Computed properties of Co2NiGe2 (R3m)

Co2NiGe2 was modelled from Co2NiAl2 (Cm; itself made from Al by substitution) by replacing Al by Ge.

We optimised the atoms and lattice with plane-wave r2SCAN in our DFT code, keeping the symmetry. For comparison we relaxed it with PBEsol (our DFT code), the machine-learned potential PET-OMat-S and optPBE-vdW (VASP).

Computing times, on virtual CPUs of a shared Intel Xeon server
Method | k-points | One run
r2SCAN (our DFT code) | 11×11×11 | 2.3 min on 1 CPU
PBEsol (our DFT code) | 11×11×11 | 73 s on 1 CPU
optPBE-vdW (VASP) | 11×11×11 | not given
r2SCAN+rVV10 (our DFT code) | 11×11×11 | 4.2 min on 1 CPU
RPA@PBEsol (VASP) | n/a | not given
PET-OMat-S | n/a | under 1 s on 1 CPU
PBEsol+DMFT (w2dynamics) | 12×12×12 | not given
One run is the wall time to compute the 5-atom cell from scratch, at fixed geometry with those k-points, plus any analysis of its bands, orbitals and charges, which differs between methods. The RPA's time for a cell covers about twenty starts of its program, on the primitive cell and several k-meshes, which count as one run. DMFT's k-points and times are for primitive cells, which can have fewer atoms, and one run covers its bands and all the iterations of its loop.

The properties listed below are for a state with no moment on Co or Ni. optPBE-vdW is a nonlocal van der Waals functional whose exchange was fitted to molecular dimers. The density of states is a broadened average over interpolated bands, and can be 20% or more from the value at the Fermi level itself.

data_Co2NiGe2
_symmetry_space_group_name_H-M 'R3m'
_symmetry_Int_Tables_number 160
_cell_length_a 3.879
_cell_length_b 3.879
_cell_length_c 13.544
_cell_angle_alpha 90
_cell_angle_beta 90
_cell_angle_gamma 120
loop_
_atom_site_label
_atom_site_fract_x
_atom_site_fract_y
_atom_site_fract_z
Ge1 0 0 0.0008
Ge2 0 0 0.8041
Co1 0 0 0.3985
Co2 0 0 0.1825
Ni1 0 0 0.6141

Formation energy (eV/atom): r2SCAN gives 0.066, PBEsol gives −0.155, PET-OMat-S gives −0.091, optPBE-vdW gives −0.049
Volume per atom (Å³): r2SCAN gives 11.76, PBEsol gives 11.66, PET-OMat-S gives 12.20, optPBE-vdW gives 12.38
Bulk modulus (GPa): PBEsol gives 187, PET-OMat-S gives 160
Density of states at E_F (states/eV per atom): r2SCAN gives 0.49, PBEsol gives 0.50, optPBE-vdW gives 0.52
Shear modulus (GPa): PBEsol gives 57, PET-OMat-S gives 49
Debye temperature from elasticity (K): PBEsol gives 370, PET-OMat-S gives 343
Highest phonon at Γ (cm⁻¹): r2SCAN gives 280, PBEsol gives 280, PET-OMat-S gives 273

It has no band gap in r2SCAN, and the states at the Fermi level are mainly Co d. Dynamical mean-field theory (PBEsol+DMFT in w2dynamics; U = 7.3 eV and J = 0.88 eV on Co d; U = 8.5 eV and J = 0.93 eV on Ni d) describes the paramagnet at 600 K. Such results depend on U and J. The paramagnet is a Fermi liquid. It has a mass enhancement of 1.4 and no large unscreened d moment.

At 0 K, r2SCAN finds no imaginary vibration at the zone centre. In r2SCAN it is unstable against its elements. The RPA's numerical error is about 5 meV per atom in a crystal with a clear gap and 15 in one without (40 in a magnetic metal), or at times three times that, so it doesn't resolve smaller differences. Its formation energies count from magnetic elements whose own energies can be 0.1 to 0.2 eV per atom off. In RPA@PBEsol (VASP), at the r2SCAN geometry and so with some strain energy, this crystal's formation energy from the elements is −0.014 eV/atom.